Relaxed structures: MgZn3S4

In MgZn3S4, one S atom in 16 (site 1 of 4) was replaced by Cl or As. All runs used one cell of 32 atoms, in which the atoms and the lattice relaxed.

MgZn3S4 (Pm), relaxed in PBEsol (VASP):
{"group": "Pm", "cell": {"a": 6.279, "b": 3.833, "c": 6.662, "beta": 90.04}, "sites": [["Mg", "1a", 0.4999, 0, 0.6665], ["S", "1a", 0.1113, 0, 0.6648], ["S", "1a", 0.628, 0, 0.3234], ["S", "1b", 0.1273, 0.5, 0.1671], ["S", "1b", 0.6311, 0.5, 0.8449], ["Zn", "1a", 0.999, 0, 0.3293], ["Zn", "1b", 0.4994, 0.5, 0.1674], ["Zn", "1b", 0.9999, 0.5, 0.8367]]}

Cl substituting for S (site 1 of 4) in MgZn3S4 (Pm), 1 in 16, relaxed in PBEsol (VASP):
32
Lattice="-6.2955 0 -6.7382 6.2952 0 -6.7279 6.2954 -7.7413 0.0051" pbc="T T T"
S 0.805 -1.963 -12.368
Zn -0.042 0 -11.487
S 3.948 -3.867 -11.288
S 0.711 -3.874 -9.003
Mg 3.158 -3.876 -8.98
S 7.006 -3.867 -8.998
Mg -3.163 0 -8.993
Cl 0.741 0 -8.989
Mg 3.219 0 -8.967
Zn 0.013 -5.805 -7.857
Zn 6.308 -1.937 -7.852
S 3.969 -5.82 -7.779
S -2.326 -1.922 -7.784
S 3.966 -1.944 -7.768
Zn 6.261 -5.623 -7.699
Zn -0.035 -2.118 -7.704
S 0.805 -5.778 -5.635
Zn 3.148 -5.802 -5.606
S 7.1 -5.809 -5.556
Zn 9.445 -5.799 -5.592
Zn -3.147 -1.939 -5.612
S 0.805 -1.932 -5.561
Zn 3.149 -1.943 -5.598
S 3.948 -3.874 -4.555
S -2.366 0 -4.56
S 3.95 0 -4.555
Zn -0.012 -3.878 -4.506
Zn 6.283 -3.864 -4.501
Zn -0.022 0 -4.499
S 0.689 0 -2.258
Mg 3.159 -3.866 -2.247
S 3.966 -5.797 -1.035

As substituting for S (site 1 of 4) in MgZn3S4 (Pm), 1 in 16, spin-polarized, relaxed in PBEsol (VASP):
32
Lattice="-6.2289 0 -6.7085 6.2653 0 -6.7327 6.2471 -7.73 -0.0121" pbc="T T T"
S 0.813 -1.952 -12.361
S 3.94 -3.864 -11.273
Zn 0.072 0 -11.298
S 0.707 -3.895 -8.968
Mg 3.143 -3.867 -8.975
S 6.954 -3.835 -8.98
Mg -3.077 0 -8.953
As 0.621 0 -8.961
Mg 3.319 0 -8.996
Zn 6.271 -1.926 -7.854
Zn 0.023 -5.804 -7.841
S 3.954 -5.785 -7.767
Zn 6.298 -5.738 -7.781
Zn 0.051 -1.992 -7.769
S -2.293 -1.945 -7.754
S 3.942 -1.945 -7.754
S 0.795 -5.778 -5.641
Zn 3.125 -5.781 -5.617
S 7.047 -5.769 -5.56
Zn 9.376 -5.798 -5.598
Zn -3.122 -1.949 -5.605
Zn 3.128 -1.932 -5.586
S 0.799 -1.961 -5.548
S 3.922 -3.866 -4.553
S -2.318 0 -4.589
S 3.936 0 -4.561
Zn 0.005 -3.888 -4.485
Zn 6.252 -3.842 -4.497
Zn 0.022 0 -4.526
Mg 3.125 -3.863 -2.255
S 0.69 0 -2.264
S 3.924 -5.785 -1.034
